Relaxed structures: SiSn

Films of SiSn with (11-20) faces were cut to different thicknesses. Each has the bulk's composition, and bare surfaces. The in-plane lattice was held at the bulk's, and all atoms relaxed.

The (11-20) surface of SiSn (P63/mmc), 3.8 Å film, relaxed in PBEsol (Quantum ESPRESSO):
8
Lattice="7.0453 0 0 0 6.5712 0 0 0 14.8964" pbc="T T F"
Si 5.284 1.642 6.17
Si 1.761 4.929 6.17
Sn 0 0 7.449
Sn 3.523 0 7.449
Sn 0 3.286 7.448
Sn 3.523 3.286 7.448
Si 1.761 1.643 8.726
Si 5.284 4.928 8.726

The (11-20) surface of SiSn (P63/mmc), 5.7 Å film, relaxed in PBEsol (Quantum ESPRESSO):
12
Lattice="7.0453 0 0 0 6.5712 0 0 0 16.7929" pbc="T T F"
Si 5.284 1.129 6.604
Si 1.761 5.442 6.604
Sn 0 3.286 6.658
Sn 3.523 3.286 6.658
Sn 0 0 8.396
Sn 3.523 0 8.396
Si 1.761 2.206 8.396
Si 5.284 4.365 8.396
Sn 0 3.286 10.135
Sn 3.523 3.286 10.135
Si 5.284 1.129 10.189
Si 1.761 5.442 10.189

The (11-20) surface of SiSn (P63/mmc), 7.6 Å film, relaxed in PBEsol (Quantum ESPRESSO):
16
Lattice="7.0453 0 0 0 6.5712 0 0 0 18.6894" pbc="T T F"
Si 5.284 1.31 6.308
Si 1.761 5.261 6.308
Sn 0 3.286 6.84
Sn 3.523 3.286 6.84
Sn 0 0 8.151
Sn 3.523 0 8.151
Si 1.761 2.176 8.605
Si 5.284 4.395 8.605
Si 5.284 1.11 10.084
Si 1.761 5.461 10.084
Sn 0 3.286 10.538
Sn 3.523 3.286 10.538
Sn 0 0 11.85
Sn 3.523 0 11.85
Si 1.761 1.976 12.381
Si 5.284 4.595 12.381
